Relaxed structures: ScSi2NbO8

One point defect at a time was put into ScSi2NbO8: Nb vacancy; F interstitial. The perfect cell has 48 atoms. Its lattice was held, and the atoms relaxed.

ScSi2NbO8 (I-4), relaxed in r2SCAN+D3(BJ):
{"group": "I-4", "cell": {"a": 4.653, "c": 10.341}, "sites": [["Nb", "2b", 0, 0, 0.5], ["O", "8g", 0.1579, 0.7598, 0.3314], ["O", "8g", 0.1704, 0.265, 0.9268], ["Sc", "2d", 0, 0.5, 0.75], ["Si", "2a", 0, 0, 0], ["Si", "2c", 0, 0.5, 0.25]]}

A neutral Nb vacancy in ScSi2NbO8 (I-4), 48-atom cell, spin-polarized, relaxed in r2SCAN:
{"group": "I-4", "cell": {"a": 6.593, "c": 20.782}, "sites": [["Nb", "2b", 0, 0, 0.5], ["Nb", "2c", 0, 0.5, 0.25], ["Nb", "2d", 0, 0.5, 0.75], ["O", "8g", 0.031, 0.2893, 0.3293], ["O", "8g", 0.0375, 0.6802, 0.9616], ["O", "8g", 0.042, 0.2149, 0.211], ["O", "8g", 0.0431, 0.8081, 0.5872], ["O", "8g", 0.044, 0.2243, 0.7152], ["O", "8g", 0.0453, 0.7219, 0.0801], ["O", "8g", 0.0466, 0.2886, 0.8386], ["O", "8g", 0.0713, 0.7401, 0.4642], ["Sc", "8g", 0.2424, 0.7489, 0.8776], ["Si", "4e", 0, 0, 0.2499], ["Si", "4f", 0, 0.5, 0.0226], ["Si", "8g", 0.2349, 0.2529, 0.3739]]}

A neutral Nb vacancy in ScSi2NbO8 (I-4), 48-atom cell, spin-polarized, relaxed in PBEsol:
{"group": "I-4", "cell": {"a": 6.59, "c": 20.645}, "sites": [["Nb", "2b", 0, 0, 0.5], ["Nb", "2c", 0, 0.5, 0.25], ["Nb", "2d", 0, 0.5, 0.75], ["O", "8g", 0.0278, 0.2884, 0.3279], ["O", "8g", 0.041, 0.2147, 0.2099], ["O", "8g", 0.0423, 0.8168, 0.5878], ["O", "8g", 0.0442, 0.2249, 0.7143], ["O", "8g", 0.0448, 0.6673, 0.9589], ["O", "8g", 0.0458, 0.722, 0.081], ["O", "8g", 0.0468, 0.2912, 0.8367], ["O", "8g", 0.0779, 0.7395, 0.4651], ["Sc", "8g", 0.2391, 0.7492, 0.8772], ["Si", "4e", 0, 0, 0.2504], ["Si", "4f", 0, 0.5, 0.0219], ["Si", "8g", 0.234, 0.2526, 0.3724]]}

A neutral Nb vacancy in ScSi2NbO8 (I-4), 48-atom cell, spin-polarized, relaxed in r2SCAN+D3(BJ):
{"group": "I-4", "cell": {"a": 6.58, "c": 20.682}, "sites": [["Nb", "2b", 0, 0, 0.5], ["Nb", "2c", 0, 0.5, 0.25], ["Nb", "2d", 0, 0.5, 0.75], ["O", "8g", 0.0314, 0.2895, 0.3293], ["O", "8g", 0.0371, 0.6806, 0.9611], ["O", "8g", 0.0421, 0.2147, 0.2107], ["O", "8g", 0.0426, 0.8081, 0.5871], ["O", "8g", 0.0444, 0.224, 0.7149], ["O", "8g", 0.0453, 0.7233, 0.0798], ["O", "8g", 0.0463, 0.2893, 0.8383], ["O", "8g", 0.0711, 0.7399, 0.4641], ["Sc", "8g", 0.2424, 0.7494, 0.8775], ["Si", "4e", 0, 0, 0.2499], ["Si", "4f", 0, 0.5, 0.0222], ["Si", "8g", 0.2356, 0.2529, 0.374]]}

A neutral F interstitial in ScSi2NbO8 (I-4), 48-atom cell, spin-polarized, relaxed in r2SCAN:
49
Lattice="-4.6616 4.6616 0 4.6616 4.6616 0 4.6616 0 -10.3909" pbc="T T T"
Nb 2.36 2.297 -10.271
Nb 2.386 6.841 -10.266
Si 4.669 9.251 -10.302
O 5.944 3.806 -9.853
O 3.506 5.349 -9.572
O 1.243 3.823 -9.529
O 8.123 5.401 -9.537
O 1.251 6.241 -8.561
O 3.484 7.659 -8.586
O 3.453 3.009 -8.538
O 5.928 6.203 -8.502
Sc 7.018 4.621 -7.784
Si 4.684 2.306 -7.735
Sc 2.381 4.613 -7.742
Si 4.702 6.951 -7.729
O 3.942 1.096 -6.879
O 0.746 3.525 -6.886
O 5.414 3.547 -6.943
O 3.939 5.768 -6.868
O 3.121 8.212 -5.951
O 1.544 1.105 -5.877
O 3.145 3.56 -5.902
O 1.543 5.763 -5.924
Nb -0.033 4.666 -5.19
Nb 4.678 4.68 -5.172
Si 2.325 7.001 -5.157
Si 2.329 2.351 -5.13
O 1.109 3.175 -4.376
O 3.56 6.2 -4.381
O 1.076 7.828 -4.442
O -1.119 6.213 -4.349
O -1.143 3.865 -3.501
O 1.137 5.592 -3.534
O 1.162 0.724 -3.367
O 3.49 3.97 -3.397
Si 2.322 4.844 -2.663
Si -2.296 4.578 -2.571
Sc 0.031 2.308 -2.547
Sc -0.074 7.081 -2.503
F 2.096 2.538 -1.94
O 0.954 4.231 -1.883
O 3.078 5.878 -1.7
O 1.592 8.081 -1.74
O -1.267 5.46 -1.57
O 0.847 1.119 -0.672
O -0.792 3.221 -0.665
O -0.834 8.079 -0.705
O 0.795 6.121 -0.564
Si -0.004 4.66 -0.315

A neutral F interstitial in ScSi2NbO8 (I-4), 48-atom cell, spin-polarized, relaxed in PBEsol:
49
Lattice="-4.6596 4.6596 0 4.6596 4.6596 0 4.6596 0 -10.3227" pbc="T T T"
Nb 2.357 2.292 -10.205
Nb 2.398 6.83 -10.21
Si 4.67 9.25 -10.239
O 5.948 3.8 -9.768
O 1.25 3.821 -9.457
O 3.509 5.353 -9.493
O 8.121 5.407 -9.463
O 3.447 3.016 -8.487
O 1.258 6.231 -8.515
O 5.934 6.193 -8.457
O 3.484 7.666 -8.543
Si 4.683 2.302 -7.684
Sc 2.382 4.612 -7.692
Sc 7.015 4.613 -7.734
Si 4.704 6.948 -7.679
O 5.419 3.548 -6.885
O 3.93 1.088 -6.827
O 0.757 3.526 -6.829
O 3.927 5.763 -6.816
O 3.149 3.562 -5.872
O 1.535 5.76 -5.902
O 6.196 5.76 -5.853
O 3.124 8.21 -5.919
Nb -0.032 4.663 -5.154
Si 2.325 2.348 -5.097
Nb 4.671 4.681 -5.133
Si 2.322 6.997 -5.112
O 1.07 7.829 -4.391
O 1.106 3.182 -4.33
O -1.116 6.202 -4.308
O 3.568 6.196 -4.339
O -1.144 3.858 -3.48
O 1.15 5.596 -3.537
O 1.147 0.735 -3.361
O 3.505 3.963 -3.386
Si -2.308 4.584 -2.557
Si 2.312 4.815 -2.635
Sc 0.028 2.316 -2.522
Sc -0.068 7.069 -2.495
F 2.113 2.537 -1.966
O 0.933 4.225 -1.853
O 3.074 5.87 -1.674
O 1.58 8.079 -1.713
O -1.274 5.468 -1.545
O 0.853 1.129 -0.688
O -0.798 3.214 -0.664
O -0.843 8.074 -0.713
O 0.784 6.134 -0.571
Si 0.007 4.652 -0.317

A neutral F interstitial in ScSi2NbO8 (I-4), 48-atom cell, spin-polarized, relaxed in r2SCAN+D3(BJ):
49
Lattice="-4.6531 4.6531 0 4.6531 4.6531 0 4.6531 0 -10.3408" pbc="T T T"
Si 4.66 9.239 -10.255
Nb 2.354 2.295 -10.223
Nb 2.387 6.828 -10.22
O 5.936 3.804 -9.797
O 1.239 3.821 -9.48
O 3.501 5.339 -9.518
O 8.11 5.394 -9.487
O 3.444 3.006 -8.498
O 1.249 6.232 -8.523
O 5.917 6.193 -8.465
O 3.477 7.646 -8.549
Si 4.673 2.302 -7.699
Sc 2.375 4.606 -7.704
Sc 7.002 4.611 -7.749
Si 4.693 6.938 -7.692
O 0.743 3.519 -6.85
O 5.402 3.541 -6.906
O 3.933 1.093 -6.845
O 3.93 5.758 -6.832
O 1.542 1.101 -5.855
O 3.138 3.552 -5.877
O 1.541 5.75 -5.9
O 3.113 8.195 -5.926
Nb -0.033 4.655 -5.164
Si 2.324 2.344 -5.106
Nb 4.669 4.67 -5.145
Si 2.32 6.987 -5.132
O 3.554 6.19 -4.354
O 1.074 7.809 -4.413
O 1.107 3.166 -4.349
O -1.118 6.201 -4.321
O -1.14 3.858 -3.483
O 1.136 5.578 -3.519
O 1.158 0.72 -3.355
O 3.49 3.964 -3.385
Si -2.293 4.571 -2.558
Si 2.321 4.83 -2.65
Sc 0.033 2.304 -2.533
Sc -0.073 7.064 -2.493
F 2.101 2.531 -1.947
O 0.954 4.222 -1.871
O 3.071 5.867 -1.687
O 1.591 8.065 -1.725
O -1.267 5.45 -1.556
O 0.846 1.121 -0.678
O -0.787 3.214 -0.661
O -0.835 8.07 -0.708
O 0.787 6.115 -0.565
Si -0.002 4.652 -0.31
